Relaxed structures: ZnS

Shear strain was applied to ZnS between [0001] and [1-100]. The strain is the decrease of the right angle between them, in hundredths of a radian. Only the atoms relaxed in the strained cells.

ZnS (P63mc), relaxed in PBEsol+U (VASP):
{"group": "P6_3mc", "cell": {"a": 3.728, "c": 6.112}, "sites": [["S", "2b", "1/3", "2/3", 0.3747], ["Zn", "2b", "1/3", "2/3", 0.0001]]}

ZnS (P63mc), +0.75% shear strain between [0001] and [1-100], relaxed in r2SCAN (our DFT code):
{"group": "Cm", "cell": {"a": 6.592, "b": 3.806, "c": 6.245, "beta": 90.43}, "sites": [["S", "2a", 0.1663, 0.5, 0.3745], ["S", "2a", 0.333, 0, 0.8745], ["Zn", "2a", 0.167, 0.5, 0.0003], ["Zn", "2a", 0.3337, 0, 0.5003]]}

ZnS (P63mc), +0.75% shear strain between [0001] and [1-100], relaxed in PBEsol (our DFT code):
{"group": "Cm", "cell": {"a": 6.551, "b": 3.782, "c": 6.208, "beta": 90.43}, "sites": [["S", "2a", 0.1663, 0.5, 0.3745], ["S", "2a", 0.333, 0, 0.8745], ["Zn", "2a", 0.167, 0.5, 0.0003], ["Zn", "2a", 0.3337, 0, 0.5003]]}

ZnS (P63mc), +0.75% shear strain between [0001] and [1-100], relaxed in SG4 (VASP):
{"group": "Cm", "cell": {"a": 6.552, "b": 3.783, "c": 6.203, "beta": 90.43}, "sites": [["S", "2a", 0.1663, 0.5, 0.3746], ["S", "2a", 0.333, 0, 0.8746], ["Zn", "2a", 0.167, 0.5, 0.0002], ["Zn", "2a", 0.3337, 0, 0.5002]]}

ZnS (P63mc), +1.5% shear strain between [0001] and [1-100], relaxed in r2SCAN (our DFT code):
{"group": "Cm", "cell": {"a": 6.592, "b": 3.806, "c": 6.246, "beta": 90.86}, "sites": [["S", "2a", 0.166, 0.5, 0.3745], ["S", "2a", 0.3326, 0, 0.8745], ["Zn", "2a", 0.1673, 0.5, 0.0003], ["Zn", "2a", 0.3341, 0, 0.5003]]}

ZnS (P63mc), +1.5% shear strain between [0001] and [1-100], relaxed in PBEsol (our DFT code):
{"group": "Cm", "cell": {"a": 6.551, "b": 3.782, "c": 6.208, "beta": 90.86}, "sites": [["S", "2a", 0.166, 0.5, 0.3745], ["S", "2a", 0.3326, 0, 0.8745], ["Zn", "2a", 0.1673, 0.5, 0.0003], ["Zn", "2a", 0.3341, 0, 0.5003]]}

ZnS (P63mc), +1.5% shear strain between [0001] and [1-100], relaxed in SG4 (VASP):
{"group": "Cm", "cell": {"a": 6.552, "b": 3.783, "c": 6.203, "beta": 90.86}, "sites": [["S", "2a", 0.166, 0.5, 0.3746], ["S", "2a", 0.3326, 0, 0.8746], ["Zn", "2a", 0.1673, 0.5, 0.0002], ["Zn", "2a", 0.3341, 0, 0.5002]]}

ZnS (P63mc), +2.25% shear strain between [0001] and [1-100], relaxed in r2SCAN (our DFT code):
{"group": "Cm", "cell": {"a": 6.593, "b": 3.806, "c": 6.246, "beta": 91.29}, "sites": [["S", "2a", 0.1658, 0.5, 0.3745], ["S", "2a", 0.3322, 0, 0.8745], ["Zn", "2a", 0.1676, 0.5, 0.0003], ["Zn", "2a", 0.3344, 0, 0.5003]]}

ZnS (P63mc), +2.25% shear strain between [0001] and [1-100], relaxed in PBEsol (our DFT code):
{"group": "Cm", "cell": {"a": 6.551, "b": 3.782, "c": 6.208, "beta": 91.29}, "sites": [["S", "2a", 0.1657, 0.5, 0.3745], ["S", "2a", 0.3322, 0, 0.8745], ["Zn", "2a", 0.1676, 0.5, 0.0003], ["Zn", "2a", 0.3345, 0, 0.5003]]}

ZnS (P63mc), +2.25% shear strain between [0001] and [1-100], relaxed in SG4 (VASP):
{"group": "Cm", "cell": {"a": 6.553, "b": 3.783, "c": 6.203, "beta": 91.29}, "sites": [["S", "2a", 0.1657, 0.5, 0.3746], ["S", "2a", 0.3321, 0, 0.8746], ["Zn", "2a", 0.1677, 0.5, 0.0002], ["Zn", "2a", 0.3345, 0, 0.5002]]}

ZnS (P63mc), +2.25% shear strain between [0001] and [1-100], relaxed in PBEsol+U (VASP):
{"group": "Cm", "cell": {"a": 6.458, "b": 3.728, "c": 6.113, "beta": 91.29}, "sites": [["S", "2a", 0.1658, 0.5, 0.3747], ["S", "2a", 0.3322, 0, 0.8747], ["Zn", "2a", 0.1676, 0.5, 0.0001], ["Zn", "2a", 0.3344, 0, 0.5001]]}
